Relaxed structures: VPtNi

Biaxial strain was applied to VPtNi in the (010) plane. Positive strain is tensile. Indices refer to the conventional cell of the ordered crystal (Imm2). The atoms and the rest of the lattice relaxed, so that the only stress is the imposed one.

VPtNi (Imm2), -1.2% biaxial strain in the (010) plane, relaxed in PBE (VASP):
{"group": "Imm2", "cell": {"a": 2.656, "b": 3.716, "c": 7.925}, "sites": [["Ni", "2a", 0, 0, 0.6632], ["Pt", "2a", 0, 0, 0.3335], ["V", "2a", 0, 0, 0.0033]]}

VPtNi (Imm2), -2.4% biaxial strain in the (010) plane, relaxed in PBE (VASP):
{"group": "Imm2", "cell": {"a": 2.623, "b": 3.774, "c": 7.828}, "sites": [["Ni", "2a", 0, 0, 0.6649], ["Pt", "2a", 0, 0, 0.3331], ["V", "2a", 0, 0, 0.002]]}

VPtNi (Imm2), -3.6% biaxial strain in the (010) plane, relaxed in PBE (VASP):
{"group": "Imm2", "cell": {"a": 2.591, "b": 3.83, "c": 7.732}, "sites": [["Ni", "2a", 0, 0, 0.6665], ["Pt", "2a", 0, 0, 0.3327], ["V", "2a", 0, 0, 0.0008]]}

VPtNi (Imm2), -3.6% biaxial strain in the (010) plane, other dimensions held, relaxed in PBE (VASP):
{"group": "Imm2", "cell": {"a": 2.591, "b": 3.658, "c": 7.732}, "sites": [["Ni", "2a", 0, 0, 0.6637], ["Pt", "2a", 0, 0, 0.333], ["V", "2a", 0, 0, 0.0032]]}
